Relaxed structures: Ru2HgSi

Films of Ru2HgSi with (110) faces were cut to different thicknesses. Each has the bulk's composition, and bare surfaces. Indices refer to the conventional cell of the ordered crystal (P4/mmm). The in-plane lattice was held at the bulk's, and all atoms relaxed.

The (110) surface of Ru2HgSi (P4/mmm), 4.1 Å film, relaxed in PBEsol (Quantum ESPRESSO):
8
Lattice="6.7803 0 0 0 4.1254 0 0 0 15.0643" pbc="T T F"
Hg 3.39 2.063 6.32
Si 0 2.063 6.52
Ru 1.355 0 6.55
Ru 5.425 0 6.55
Si 0 0 8.544
Ru 1.355 2.063 8.514
Ru 5.425 2.063 8.514
Hg 3.39 0 8.745

The (110) surface of Ru2HgSi (P4/mmm), 6.2 Å film, relaxed in PBEsol (Quantum ESPRESSO):
12
Lattice="6.7803 0 0 0 4.1254 0 0 0 17.1285" pbc="T T F"
Hg 3.39 2.063 6.256
Si 0 2.063 6.526
Ru 1.39 0 6.608
Ru 5.391 0 6.608
Si 0 0 8.564
Hg 3.39 0 8.564
Ru 1.362 2.063 8.564
Ru 5.418 2.063 8.564
Ru 1.39 0 10.52
Ru 5.391 0 10.52
Si 0 2.063 10.602
Hg 3.39 2.063 10.873

The (110) surface of Ru2HgSi (P4/mmm), 8.3 Å film, relaxed in PBEsol (Quantum ESPRESSO):
16
Lattice="6.7803 0 0 0 4.1254 0 0 0 19.1928" pbc="T T F"
Hg 3.39 2.063 6.215
Si 0 2.063 6.549
Ru 1.371 0 6.581
Ru 5.409 0 6.581
Hg 3.39 0 8.507
Si 0 0 8.557
Ru 1.363 2.063 8.624
Ru 5.417 2.063 8.624
Ru 1.363 0 10.569
Ru 5.417 0 10.569
Si 0 2.063 10.636
Hg 3.39 2.063 10.686
Si 0 0 12.644
Ru 1.371 2.063 12.611
Ru 5.409 2.063 12.611
Hg 3.39 0 12.978
